Relaxed structures from a DFT study of Mo on Al's site in AlN (P63mc)

They can include metastable forms and reference structures, such as a clean host or a free molecule. Learned potentials proposed many of the starting structures, and made any amorphous part.

A periodic cell (Al31MoN32, charge +1, net moment 2 μB), relaxed in HSE06:
64
Lattice="7.7677 2.6908 -4.9791 -1.5535 8.0724 -4.9791 7.7677 2.6908 4.9791" pbc="T T T"
N 4.658 9.871 -8.045
N 7.77 9.866 -8.043
Al 3.11 8.966 -7.459
Al 6.211 8.976 -7.46
N 4.67 6.272 -5.558
N 7.766 6.393 -5.588
N 3.126 8.964 -5.563
N 6.212 8.986 -5.565
N 9.327 8.984 -5.564
N 10.865 11.647 -5.564
Mo 7.766 4.485 -5.129
Al 4.601 4.492 -4.951
Al 0.023 7.121 -4.951
Al 3.11 7.173 -4.972
Al 6.177 7.222 -4.951
Al 9.355 7.22 -4.952
Al 4.665 9.869 -4.975
Al 7.769 9.864 -4.977
Al 10.874 9.866 -4.966
Al 12.406 12.505 -4.952
N 1.56 4.492 -3.079
N 4.655 4.485 -3.062
N 7.764 4.486 -3.069
N 10.875 4.482 -3.064
N 3.109 7.174 -3.077
N 6.211 7.179 -3.062
N 9.315 7.174 -3.066
N 12.412 7.181 -3.08
N 4.657 9.856 -3.079
N 7.769 9.854 -3.079
N 10.873 9.867 -3.067
N 13.969 9.877 -3.08
Al 3.102 3.584 -2.479
Al 6.2 3.584 -2.468
Al 9.331 3.581 -2.468
Al 1.564 6.282 -2.481
Al 4.656 6.281 -2.478
Al 7.763 6.292 -2.468
Al 10.867 6.277 -2.481
Al 3.108 8.957 -2.481
Al 6.214 8.974 -2.479
Al 9.325 8.967 -2.48
Al 12.425 8.971 -2.483
N 1.652 0.839 -0.608
N 3.1 3.582 -0.578
N 6.214 3.595 -0.565
N 9.312 3.592 -0.566
N 13.882 6.222 -0.608
N 4.655 6.281 -0.583
N 7.761 6.274 -0.565
N 10.858 6.271 -0.586
N 6.215 8.977 -0.578
N 9.335 8.954 -0.584
Al 3.165 1.8 0.028
Al 4.653 4.494 0.002
Al 7.764 4.486 0.032
Al 10.876 4.484 0.002
Al 6.202 7.176 0.002
Al 9.321 7.169 0.004
N 10.885 4.488 1.9
N 7.764 4.486 1.997
Al 6.168 3.564 2.451
Al 9.363 3.563 2.45
Al 7.764 6.329 2.451

A periodic cell (Al31MoN32, net moment 3 μB), relaxed in HSE06:
64
Lattice="7.7677 2.6908 -4.9791 -1.5535 8.0724 -4.9791 7.7677 2.6908 4.9791" pbc="T T T"
N 4.661 9.877 -8.061
N 7.776 9.857 -8.046
Al 3.117 8.973 -7.468
Al 6.21 8.977 -7.468
N 4.649 6.285 -5.577
N 7.733 6.455 -5.623
N 3.148 8.973 -5.573
N 6.206 8.995 -5.574
N 9.335 8.982 -5.574
N 10.87 11.641 -5.574
Mo 7.81 4.46 -5.126
Al 4.618 4.5 -4.97
Al 3.101 7.179 -4.989
Al 6.179 7.204 -4.97
Al 9.326 7.2 -4.977
Al 4.672 9.877 -4.982
Al 7.771 9.855 -4.989
Al 10.873 9.867 -4.975
Al 12.408 12.54 -4.976
N 1.559 4.488 -3.089
N 4.652 4.487 -3.07
N 10.887 4.482 -3.067
N 3.107 7.176 -3.091
N 6.208 7.181 -3.07
N 9.312 7.17 -3.082
N 12.405 7.188 -3.103
N 7.772 9.846 -3.096
N 4.661 9.86 -3.089
N 10.868 9.871 -3.077
N 13.959 9.88 -3.103
N 7.785 4.474 -3.022
Al -0.013 3.642 -2.517
Al 3.102 3.583 -2.491
Al 6.212 3.594 -2.484
Al 9.337 3.579 -2.47
Al 1.567 6.276 -2.488
Al 4.657 6.281 -2.494
Al 7.761 6.277 -2.485
Al 10.866 6.279 -2.489
Al 3.116 8.959 -2.488
Al 6.216 8.976 -2.491
Al 9.323 8.959 -2.489
Al 12.421 8.974 -2.494
N 1.757 0.78 -0.633
N 3.099 3.581 -0.592
N 6.211 3.6 -0.571
N 9.323 3.587 -0.563
N 13.81 6.22 -0.643
N 4.652 6.284 -0.599
N 7.755 6.275 -0.571
N 10.848 6.273 -0.595
N 9.339 8.933 -0.595
N 6.216 8.98 -0.591
Al 3.17 1.791 0.017
Al 4.648 4.496 -0.014
Al 7.768 4.484 0.027
Al 10.886 4.487 -0.01
Al 6.198 7.181 -0.014
Al 9.318 7.16 -0.003
Al 7.802 9.813 0.016
N 10.895 4.491 1.883
N 7.773 4.481 1.998
Al 6.16 3.572 2.463
Al 9.382 3.553 2.459

A periodic cell (Al31MoN32, charge -1, net moment 4 μB), relaxed in HSE06:
64
Lattice="7.7677 2.6908 -4.9791 -1.5535 8.0724 -4.9791 7.7677 2.6908 4.9791" pbc="T T T"
N 4.645 9.877 -8.037
N 7.769 9.861 -8.024
Al 6.199 8.984 -7.451
Al 3.1 8.981 -7.444
N 4.631 6.295 -5.557
N 7.724 6.509 -5.63
N 6.19 9.01 -5.56
N 9.339 8.98 -5.551
N 10.874 11.639 -5.551
N 3.132 8.985 -5.549
Mo 7.836 4.435 -5.009
Al 4.609 4.498 -4.966
Al -0.009 7.161 -4.954
Al 3.079 7.191 -4.972
Al 6.179 7.211 -4.967
Al 9.303 7.17 -4.964
Al 7.769 9.849 -4.98
Al 4.655 9.883 -4.962
Al 10.867 9.871 -4.957
Al 12.425 12.576 -4.963
N 1.552 4.492 -3.076
N 4.643 4.493 -3.061
N 3.096 7.181 -3.071
N 6.198 7.186 -3.062
N 9.304 7.183 -3.059
N 12.39 7.199 -3.087
N 7.76 9.845 -3.094
N 4.653 9.863 -3.076
N 10.854 9.878 -3.055
N 13.943 9.886 -3.087
N 10.879 4.485 -3.045
N 7.759 4.489 -2.899
Al -0.023 3.64 -2.489
Al 3.094 3.59 -2.48
Al 6.196 3.593 -2.456
Al 1.556 6.276 -2.464
Al 4.649 6.285 -2.484
Al 7.753 6.291 -2.457
Al 10.853 6.284 -2.473
Al 3.11 8.968 -2.464
Al 6.206 8.979 -2.481
Al 9.307 8.969 -2.465
Al 12.408 8.981 -2.473
Al 9.32 3.588 -2.449
N 1.797 0.76 -0.678
N 13.755 6.201 -0.651
N 3.106 3.599 -0.588
N 4.646 6.287 -0.586
N 10.825 6.28 -0.582
N 9.318 8.941 -0.57
N 6.204 8.963 -0.588
N 6.193 3.602 -0.545
N 9.326 3.585 -0.538
N 7.744 6.289 -0.546
Al 3.12 1.809 0.025
Al 4.639 4.503 0.006
Al 7.76 4.489 0.025
Al 10.89 4.492 -0.002
Al 6.188 7.185 0.006
Al 9.302 7.173 0.016
N 10.89 4.502 1.884
N 7.761 4.487 1.98
Al 6.156 3.581 2.489
Al 9.368 3.562 2.456

A periodic cell (Al31MoN32, charge -2, net moment 5 μB), relaxed in HSE06:
64
Lattice="7.7677 2.6908 -4.9791 -1.5535 8.0724 -4.9791 7.7677 2.6908 4.9791" pbc="T T T"
N 7.787 9.847 -8.044
N 4.648 9.859 -8.049
Al 3.096 8.972 -7.458
Al 6.212 8.971 -7.467
N 7.759 6.504 -5.714
N 4.638 6.291 -5.58
N 3.122 8.972 -5.564
N 6.202 8.988 -5.577
N 9.356 8.964 -5.566
N 10.897 11.632 -5.566
Al 9.304 7.145 -4.984
Al -0.01 7.196 -4.983
Al 3.091 7.184 -4.986
Al 6.22 7.162 -4.992
Al 7.783 9.833 -4.992
Al 4.657 9.858 -4.981
Al 10.88 9.863 -4.978
Al 12.446 12.587 -4.984
Mo 7.772 4.481 -4.795
N 1.574 4.488 -3.105
N 4.649 4.481 -3.077
N 10.901 4.477 -3.065
N 3.112 7.173 -3.085
N 6.211 7.188 -3.077
N 9.321 7.19 -3.07
N 12.398 7.199 -3.11
N 4.668 9.847 -3.105
N 7.765 9.839 -3.112
N 10.862 9.873 -3.078
N 13.946 9.88 -3.11
N 7.774 4.482 -2.632
Al 3.101 3.582 -2.498
Al 6.194 3.575 -2.453
Al 1.568 6.259 -2.48
Al 4.669 6.274 -2.506
Al 7.769 6.303 -2.453
Al 10.872 6.279 -2.488
Al 3.131 8.967 -2.48
Al 6.216 8.977 -2.498
Al 9.313 8.978 -2.479
Al 12.417 8.975 -2.494
Al 9.353 3.569 -2.448
N 1.753 0.782 -0.737
N 13.782 6.174 -0.735
N 3.11 3.589 -0.605
N 4.661 6.278 -0.608
N 10.852 6.28 -0.598
N 6.214 8.966 -0.605
N 9.326 8.955 -0.586
N 6.162 3.566 -0.55
N 9.383 3.552 -0.547
N 7.761 6.335 -0.55
Al 7.772 4.482 -0.125
Al 3.084 1.792 -0.004
Al 4.639 4.489 -0.008
Al 10.911 4.487 -0.012
Al 6.199 7.191 -0.008
Al 9.327 7.182 -0.002
Al 12.443 7.177 -0.013
N 7.765 4.486 1.821
N 10.897 4.5 1.868
Al 6.204 3.59 2.429
Al 9.327 3.584 2.426
Al 7.761 6.286 2.429

A periodic cell (Al31MoN32, charge -3), relaxed in HSE06:
64
Lattice="7.7677 2.6908 -4.9791 -1.5535 8.0724 -4.9791 7.7677 2.6908 4.9791" pbc="T T T"
N 4.617 9.815 -8.025
N 7.798 9.801 -8.019
Al 6.204 8.959 -7.452
Al 3.063 8.963 -7.438
N 7.744 6.375 -5.711
N 4.624 6.299 -5.563
N 6.194 8.961 -5.561
N 9.347 8.935 -5.548
N 3.07 8.974 -5.545
N 10.917 11.656 -5.548
Al 4.731 4.495 -4.978
Al 6.24 7.108 -4.978
Al 9.255 7.082 -4.961
Al 3.076 7.193 -4.962
Al -0.061 7.274 -4.96
Al 4.633 9.847 -4.979
Al 7.778 9.827 -4.989
Al 10.869 9.87 -4.968
Al 12.477 12.661 -4.96
Mo 7.763 4.486 -4.315
N 1.553 4.476 -3.104
N 4.589 4.487 -3.057
N 3.102 7.178 -3.06
N 6.176 7.235 -3.057
N 12.397 7.21 -3.105
N 4.668 9.87 -3.104
N 7.757 9.854 -3.108
N 10.853 9.878 -3.068
N 13.936 9.875 -3.105
N 10.946 4.49 -3.041
N 9.343 7.237 -3.046
Al 6.126 3.544 -2.472
Al 9.399 3.542 -2.477
Al 3.063 3.575 -2.482
Al 1.568 6.233 -2.46
Al 4.66 6.279 -2.489
Al 10.878 6.292 -2.473
Al 7.761 6.376 -2.471
Al 3.153 8.979 -2.46
Al 6.203 9.014 -2.482
Al 9.304 9.009 -2.459
Al 12.408 8.98 -2.481
N 7.759 4.489 -2.413
N 1.621 0.859 -0.743
N 13.886 6.251 -0.733
N 6.119 3.545 -0.562
N 9.412 3.535 -0.562
N 3.083 3.587 -0.59
N 4.654 6.282 -0.594
N 10.871 6.299 -0.583
N 7.757 6.382 -0.561
N 6.202 8.99 -0.59
N 9.298 8.999 -0.565
Al 7.764 4.486 -0.245
Al 2.992 1.797 0.018
Al 4.619 4.484 -0.001
Al 10.914 4.495 -0.01
Al 6.193 7.212 -0.001
Al 9.323 7.209 0
N 7.753 4.493 1.745
N 10.879 4.499 1.871
Al 6.222 3.619 2.427
Al 9.283 3.61 2.42
Al 7.744 6.255 2.427

A periodic cell (Al31MoN32, charge -1), relaxed in HSE06:
64
Lattice="7.7677 2.6908 -4.9791 -1.5535 8.0724 -4.9791 7.7677 2.6908 4.9791" pbc="T T T"
N 4.658 9.859 -8.04
N 7.774 9.852 -8.034
Al 3.107 8.971 -7.454
Al 6.213 8.968 -7.459
N 4.67 6.273 -5.554
N 7.764 6.528 -5.605
N 3.145 8.967 -5.56
N 6.205 9.001 -5.568
N 9.347 8.992 -5.562
N 10.868 11.626 -5.562
Mo 7.771 4.483 -5.458
Al 3.109 7.174 -4.976
Al 4.67 9.886 -4.982
Al 7.774 9.868 -4.991
Al 10.881 9.863 -4.958
Al 4.608 4.475 -4.944
Al 0.032 7.138 -4.945
Al 6.196 7.225 -4.944
Al 9.336 7.214 -4.947
Al 12.402 12.524 -4.947
N 1.56 4.487 -3.092
N 4.64 4.488 -3.054
N 7.766 4.486 -3.101
N 10.89 4.486 -3.055
N 3.107 7.176 -3.08
N 6.201 7.192 -3.054
N 9.326 7.182 -3.061
N 12.415 7.184 -3.097
N 4.662 9.86 -3.092
N 7.772 9.852 -3.099
N 10.878 9.865 -3.057
N 13.968 9.874 -3.097
Al -0.004 3.621 -2.478
Al 3.091 3.575 -2.479
Al 6.238 3.605 -2.524
Al 9.294 3.603 -2.52
Al 7.764 6.249 -2.524
Al 1.562 6.272 -2.477
Al 4.657 6.28 -2.483
Al 10.876 6.28 -2.48
Al 3.117 8.965 -2.477
Al 6.218 8.99 -2.479
Al 9.319 8.969 -2.475
Al 12.441 8.962 -2.479
N 1.776 0.768 -0.631
N 3.099 3.579 -0.577
N 6.208 3.597 -0.596
N 9.32 3.588 -0.595
N 13.763 6.157 -0.626
N 4.657 6.281 -0.588
N 7.756 6.279 -0.596
N 10.843 6.27 -0.589
N 9.341 8.938 -0.581
N 6.217 8.98 -0.577
Al 3.155 1.784 0.034
Al 4.659 4.487 -0.009
Al 7.766 4.486 0.008
Al 10.876 4.479 -0.012
Al 6.211 7.175 -0.009
Al 9.309 7.157 -0.003
N 7.769 4.484 1.93
N 10.889 4.488 1.88
Al 6.183 3.574 2.501
Al 9.355 3.568 2.495

A periodic cell (Al31MoN32, net moment 1 μB), relaxed in HSE06:
64
Lattice="7.7677 2.6908 -4.9791 -1.5535 8.0724 -4.9791 7.7677 2.6908 4.9791" pbc="T T T"
N 4.658 9.867 -8.045
N 7.773 9.859 -8.042
Al 3.109 8.969 -7.461
Al 6.213 8.976 -7.464
N 4.68 6.267 -5.562
N 7.786 6.474 -5.615
N 3.134 8.963 -5.568
N 6.211 8.991 -5.572
N 9.341 8.99 -5.569
N 10.867 11.633 -5.569
Mo 7.707 4.52 -5.305
Al 4.612 4.477 -4.953
Al 0.031 7.146 -4.954
Al 3.113 7.172 -4.982
Al 6.196 7.221 -4.953
Al 9.359 7.223 -4.952
Al 4.667 9.871 -4.987
Al 7.774 9.867 -4.99
Al 10.88 9.863 -4.967
Al 12.407 12.5 -4.952
N 1.566 4.494 -3.095
N 4.651 4.482 -3.065
N 7.763 4.488 -3.083
N 10.884 4.483 -3.063
N 3.113 7.172 -3.087
N 6.211 7.185 -3.064
N 9.32 7.177 -3.066
N 12.409 7.183 -3.096
N 4.659 9.851 -3.095
N 7.77 9.853 -3.095
N 10.877 9.865 -3.067
N 13.966 9.879 -3.096
Al -0.003 3.649 -2.523
Al 3.101 3.58 -2.485
Al 6.227 3.602 -2.497
Al 9.305 3.597 -2.507
Al 1.566 6.282 -2.486
Al 4.662 6.277 -2.488
Al 7.762 6.26 -2.497
Al 10.868 6.276 -2.485
Al 3.111 8.957 -2.486
Al 6.218 8.978 -2.485
Al 9.322 8.967 -2.482
Al 12.433 8.967 -2.486
N 1.705 0.809 -0.622
N 3.104 3.578 -0.583
N 6.215 3.594 -0.575
N 9.317 3.59 -0.582
N 13.822 6.164 -0.636
N 4.659 6.279 -0.592
N 7.763 6.274 -0.575
N 10.855 6.27 -0.593
N 9.34 8.949 -0.589
N 6.221 8.977 -0.583
Al 3.147 1.782 0.025
Al 4.657 4.488 -0.011
Al 7.769 4.484 0.022
Al 10.877 4.479 -0.011
Al 6.209 7.177 -0.011
Al 9.32 7.168 -0.008
N 10.888 4.489 1.884
N 7.766 4.486 1.998
Al 6.16 3.56 2.456
Al 9.369 3.56 2.484

A periodic cell (Al31MoN32, charge +3), relaxed in DD-RSH-CAM:
64
Lattice="7.7677 2.6908 -4.9791 -1.5535 8.0724 -4.9791 7.7677 2.6908 4.9791" pbc="T T T"
N 7.766 9.865 -8.051
N 4.659 9.865 -8.049
Al 6.214 8.966 -7.453
N 4.658 6.28 -5.561
N 3.109 8.967 -5.563
N 6.218 8.968 -5.56
N 9.313 8.971 -5.564
N 10.869 11.665 -5.564
N 7.769 6.247 -5.549
Mo 7.765 4.483 -5.003
Al 3.096 7.181 -4.963
Al 4.664 9.861 -4.976
Al 7.766 9.857 -4.969
Al 10.87 9.868 -4.969
Al 4.576 4.53 -4.942
Al 6.133 7.225 -4.942
Al 9.398 7.23 -4.942
Al 12.419 12.462 -4.942
N 7.764 4.487 -3.157
N 1.55 4.484 -3.071
N 4.655 4.486 -3.07
N 10.874 4.486 -3.073
N 3.106 7.176 -3.07
N 6.21 7.179 -3.07
N 9.321 7.177 -3.07
N 12.424 7.175 -3.068
N 4.659 9.869 -3.072
N 7.767 9.866 -3.065
N 10.875 9.866 -3.074
N 13.98 9.869 -3.068
Al 3.095 3.584 -2.481
Al 1.566 6.275 -2.481
Al 4.649 6.285 -2.468
Al 10.877 6.28 -2.473
Al 3.116 8.959 -2.481
Al 6.211 8.981 -2.481
Al 9.331 8.982 -2.481
Al 12.421 8.973 -2.487
Al 10.868 11.644 -2.481
Al 6.129 3.541 -2.448
Al 9.404 3.539 -2.446
Al 7.765 6.375 -2.447
N 1.526 0.913 -0.571
N 3.109 3.59 -0.581
N 6.217 3.59 -0.582
N 9.319 3.588 -0.579
N 4.654 6.282 -0.579
N 7.767 6.274 -0.581
N 10.876 6.275 -0.581
N 14.008 6.291 -0.571
N 6.212 8.965 -0.581
N 9.323 8.968 -0.583
Al 3.193 1.837 0.036
Al 4.662 4.504 0.006
Al 7.769 4.483 -0.005
Al 10.881 4.489 0.01
Al 6.197 7.164 0.006
Al 9.328 7.174 0.004
Al 7.773 9.77 0.036
N 7.765 4.486 1.924
N 10.874 4.485 1.915
Al 6.196 3.58 2.388
Al 9.335 3.579 2.389
Al 7.765 6.296 2.387

A periodic cell (Al31MoN32, charge +2, net moment 1 μB), relaxed in DD-RSH-CAM:
64
Lattice="7.7677 2.6908 -4.9791 -1.5535 8.0724 -4.9791 7.7677 2.6908 4.9791" pbc="T T T"
N 7.767 9.869 -8.051
N 4.658 9.866 -8.042
Al 3.104 8.959 -7.458
Al 6.214 8.972 -7.457
N 4.67 6.273 -5.561
N 7.799 6.316 -5.561
N 3.113 8.965 -5.561
N 6.218 8.976 -5.563
N 9.322 8.978 -5.565
N 10.867 11.655 -5.564
Mo 7.735 4.497 -5.055
Al 3.104 7.177 -4.967
Al 6.161 7.223 -4.953
Al 4.663 9.863 -4.976
Al 7.77 9.863 -4.973
Al 10.873 9.866 -4.968
Al 4.587 4.509 -4.949
Al 9.388 7.227 -4.942
Al 12.416 12.469 -4.942
N 1.554 4.489 -3.074
N 4.653 4.485 -3.07
N 7.756 4.488 -3.113
N 10.871 4.483 -3.069
N 3.109 7.174 -3.074
N 6.211 7.18 -3.072
N 9.318 7.175 -3.063
N 12.42 7.175 -3.069
N 4.657 9.864 -3.072
N 7.768 9.86 -3.074
N 10.875 9.865 -3.071
N 13.977 9.873 -3.071
Al 3.099 3.583 -2.479
Al 6.163 3.566 -2.456
Al 9.355 3.565 -2.463
Al 1.564 6.281 -2.483
Al 4.653 6.282 -2.474
Al 7.758 6.33 -2.457
Al 10.871 6.276 -2.477
Al 3.108 8.958 -2.482
Al 6.214 8.977 -2.481
Al 9.328 8.976 -2.48
Al 12.424 8.972 -2.487
N 1.574 0.893 -0.611
N 3.111 3.586 -0.578
N 6.217 3.59 -0.574
N 9.315 3.59 -0.576
N 13.956 6.236 -0.569
N 4.658 6.28 -0.58
N 7.766 6.274 -0.574
N 10.869 6.272 -0.583
N 6.218 8.968 -0.579
N 9.328 8.967 -0.583
Al 3.164 1.812 0.029
Al 4.66 4.497 0.006
Al 7.767 4.484 0.011
Al 10.877 4.484 0.006
Al 6.204 7.169 0.006
Al 9.324 7.175 0.003
Al 7.781 9.81 0.026
N 10.879 4.487 1.905
N 7.761 4.487 1.956
Al 6.185 3.572 2.42
Al 9.346 3.573 2.425
Al 7.766 6.311 2.421

A periodic cell (Al31MoN32, charge +1, net moment 2 μB), relaxed in DD-RSH-CAM:
64
Lattice="7.7677 2.6908 -4.9791 -1.5535 8.0724 -4.9791 7.7677 2.6908 4.9791" pbc="T T T"
N 4.658 9.871 -8.046
N 7.769 9.866 -8.044
Al 3.11 8.965 -7.459
Al 6.211 8.976 -7.46
N 4.669 6.273 -5.558
N 7.766 6.388 -5.588
N 3.126 8.964 -5.563
N 6.212 8.986 -5.565
N 9.326 8.983 -5.564
N 10.865 11.647 -5.564
Mo 7.766 4.485 -5.111
Al 4.602 4.492 -4.953
Al 3.11 7.173 -4.972
Al 6.178 7.222 -4.953
Al 9.354 7.22 -4.954
Al 4.665 9.868 -4.975
Al 7.769 9.864 -4.976
Al 10.874 9.866 -4.967
Al 12.406 12.506 -4.954
N 1.559 4.492 -3.079
N 4.655 4.485 -3.064
N 7.764 4.486 -3.06
N 10.875 4.482 -3.065
N 3.108 7.174 -3.077
N 6.211 7.179 -3.064
N 9.315 7.174 -3.067
N 12.412 7.18 -3.08
N 4.657 9.857 -3.079
N 7.77 9.855 -3.079
N 10.873 9.866 -3.068
N 13.97 9.877 -3.08
Al 3.102 3.584 -2.48
Al 6.197 3.583 -2.466
Al 9.333 3.58 -2.466
Al 1.564 6.282 -2.481
Al 4.656 6.281 -2.479
Al 7.763 6.295 -2.466
Al 10.867 6.277 -2.481
Al 3.108 8.958 -2.482
Al 6.214 8.975 -2.48
Al 9.326 8.967 -2.48
Al 12.425 8.97 -2.484
N 1.647 0.842 -0.609
N 3.101 3.583 -0.578
N 6.213 3.594 -0.564
N 9.314 3.591 -0.565
N 13.886 6.225 -0.609
N 4.656 6.281 -0.584
N 7.761 6.275 -0.564
N 10.858 6.271 -0.586
N 6.215 8.976 -0.578
N 9.335 8.955 -0.584
Al 3.164 1.8 0.026
Al 4.653 4.495 0.003
Al 7.764 4.486 0.029
Al 10.876 4.484 0.003
Al 6.202 7.176 0.003
Al 9.321 7.17 0.005
Al 7.791 9.813 0.026
N 10.885 4.488 1.9
N 7.764 4.486 1.995
Al 6.169 3.565 2.451
Al 9.362 3.564 2.451
Al 7.765 6.328 2.451

A periodic cell (Al31MoN32, net moment 3 μB), relaxed in DD-RSH-CAM:
64
Lattice="7.7677 2.6908 -4.9791 -1.5535 8.0724 -4.9791 7.7677 2.6908 4.9791" pbc="T T T"
N 4.661 9.877 -8.062
N 7.777 9.858 -8.048
Al 3.117 8.972 -7.468
Al 6.21 8.978 -7.469
N 4.651 6.284 -5.577
N 7.734 6.457 -5.623
N 3.15 8.972 -5.574
N 6.206 8.996 -5.575
N 9.335 8.984 -5.574
N 10.869 11.641 -5.574
Mo 7.804 4.464 -5.119
Al 3.104 7.178 -4.989
Al 6.182 7.206 -4.972
Al 9.325 7.203 -4.978
Al 4.673 9.876 -4.981
Al 7.771 9.856 -4.988
Al 10.873 9.867 -4.976
Al 12.405 12.539 -4.978
N 1.559 4.489 -3.089
N 4.652 4.487 -3.071
N 10.887 4.481 -3.069
N 3.107 7.175 -3.091
N 6.208 7.182 -3.071
N 9.312 7.17 -3.083
N 12.405 7.188 -3.102
N 7.773 9.846 -3.096
N 4.66 9.859 -3.089
N 10.868 9.87 -3.077
N 13.959 9.881 -3.102
N 7.784 4.475 -3.015
Al -0.013 3.644 -2.516
Al 3.102 3.583 -2.491
Al 6.211 3.594 -2.482
Al 9.337 3.579 -2.469
Al 1.567 6.277 -2.489
Al 4.657 6.281 -2.495
Al 7.761 6.277 -2.482
Al 10.865 6.278 -2.49
Al 3.115 8.959 -2.489
Al 6.216 8.976 -2.491
Al 9.324 8.959 -2.489
Al 12.421 8.973 -2.494
N 1.759 0.779 -0.634
N 3.098 3.58 -0.592
N 6.21 3.599 -0.569
N 9.323 3.587 -0.563
N 13.808 6.218 -0.644
N 4.652 6.283 -0.599
N 7.755 6.276 -0.57
N 10.847 6.272 -0.596
N 9.341 8.931 -0.595
N 6.216 8.981 -0.591
Al 3.171 1.788 0.014
Al 4.648 4.496 -0.012
Al 7.767 4.485 0.025
Al 10.885 4.487 -0.009
Al 6.198 7.182 -0.012
Al 9.319 7.16 -0.003
Al 12.385 7.188 0.007
Al 7.806 9.814 0.014
N 10.895 4.49 1.882
N 7.773 4.481 2
Al 6.159 3.571 2.464
Al 9.384 3.552 2.461

A periodic cell (Al31MoN32, charge -1, net moment 4 μB), relaxed in DD-RSH-CAM:
64
Lattice="7.7677 2.6908 -4.9791 -1.5535 8.0724 -4.9791 7.7677 2.6908 4.9791" pbc="T T T"
N 4.646 9.877 -8.039
N 7.769 9.863 -8.027
Al 6.199 8.985 -7.452
Al 3.102 8.981 -7.444
N 4.635 6.293 -5.558
N 7.729 6.524 -5.634
N 6.19 9.013 -5.561
N 9.339 8.986 -5.553
N 10.869 11.636 -5.553
N 3.136 8.983 -5.55
Mo 7.823 4.442 -5.008
Al -0.001 7.16 -4.958
Al 3.084 7.188 -4.973
Al 6.183 7.213 -4.969
Al 9.303 7.179 -4.966
Al 4.656 9.882 -4.962
Al 7.769 9.852 -4.978
Al 10.867 9.871 -4.958
Al 12.417 12.571 -4.965
N 1.554 4.494 -3.077
N 4.643 4.492 -3.061
N 3.097 7.181 -3.073
N 6.198 7.186 -3.062
N 9.303 7.183 -3.061
N 12.389 7.199 -3.088
N 7.761 9.846 -3.092
N 4.652 9.86 -3.077
N 10.855 9.878 -3.056
N 13.942 9.887 -3.087
N 10.878 4.485 -3.048
N 7.761 4.488 -2.891
Al -0.022 3.644 -2.488
Al 3.094 3.59 -2.48
Al 6.198 3.593 -2.454
Al 1.556 6.278 -2.465
Al 4.649 6.285 -2.485
Al 7.754 6.289 -2.455
Al 10.852 6.283 -2.473
Al 3.108 8.967 -2.465
Al 6.206 8.978 -2.48
Al 9.308 8.968 -2.465
Al 12.408 8.981 -2.474
Al 9.32 3.588 -2.443
N 1.798 0.76 -0.673
N 13.745 6.189 -0.655
N 3.104 3.597 -0.586
N 4.646 6.287 -0.587
N 10.823 6.278 -0.582
N 9.322 8.938 -0.571
N 6.205 8.967 -0.587
N 6.191 3.601 -0.544
N 9.325 3.585 -0.535
N 7.744 6.291 -0.545
Al 3.124 1.803 0.021
Al 4.638 4.502 0.006
Al 7.758 4.49 0.026
Al 10.888 4.491 0.001
Al 6.188 7.186 0.006
Al 9.304 7.173 0.017
Al 12.377 7.184 0.011
N 10.89 4.501 1.886
N 7.76 4.488 1.984
Al 6.152 3.578 2.49
Al 9.369 3.561 2.462

A periodic cell (Al31MoN32, charge -2, net moment 5 μB), relaxed in DD-RSH-CAM:
64
Lattice="7.7677 2.6908 -4.9791 -1.5535 8.0724 -4.9791 7.7677 2.6908 4.9791" pbc="T T T"
N 4.648 9.862 -8.052
N 7.786 9.85 -8.046
Al 3.099 8.973 -7.458
Al 6.212 8.973 -7.468
N 7.758 6.524 -5.713
N 4.641 6.29 -5.581
N 3.129 8.971 -5.565
N 6.201 8.995 -5.578
N 9.357 8.969 -5.567
N 10.892 11.629 -5.567
Al -0.002 7.192 -4.986
Al 3.094 7.183 -4.988
Al 6.22 7.17 -4.995
Al 9.304 7.152 -4.988
Al 7.783 9.836 -4.99
Al 4.659 9.861 -4.979
Al 10.879 9.864 -4.979
Al 12.44 12.583 -4.988
Mo 7.773 4.48 -4.813
N 1.575 4.489 -3.104
N 4.651 4.481 -3.079
N 10.899 4.476 -3.067
N 3.112 7.173 -3.087
N 6.213 7.186 -3.079
N 9.319 7.188 -3.073
N 12.397 7.199 -3.109
N 4.667 9.845 -3.104
N 7.766 9.838 -3.111
N 10.863 9.873 -3.079
N 13.945 9.882 -3.109
N 7.773 4.482 -2.629
Al 3.102 3.583 -2.498
Al 1.567 6.261 -2.48
Al 4.669 6.274 -2.506
Al 10.87 6.278 -2.489
Al 3.129 8.966 -2.48
Al 6.216 8.976 -2.498
Al 9.314 8.975 -2.479
Al 12.418 8.975 -2.494
Al 6.196 3.576 -2.449
Al 9.35 3.571 -2.444
Al 7.768 6.3 -2.449
N 1.771 0.771 -0.736
N 13.764 6.164 -0.734
N 3.11 3.588 -0.605
N 4.661 6.278 -0.609
N 10.846 6.276 -0.599
N 9.331 8.949 -0.587
N 6.214 8.967 -0.605
N 6.161 3.567 -0.548
N 9.381 3.553 -0.546
N 7.759 6.335 -0.548
Al 7.771 4.483 -0.12
Al 3.092 1.787 -0.007
Al 4.639 4.489 -0.006
Al 10.908 4.486 -0.011
Al 6.199 7.191 -0.006
Al 9.325 7.18 0
Al 12.435 7.173 -0.016
N 7.765 4.486 1.827
N 10.899 4.5 1.868
Al 6.201 3.588 2.436
Al 9.33 3.582 2.432
Al 7.761 6.29 2.436
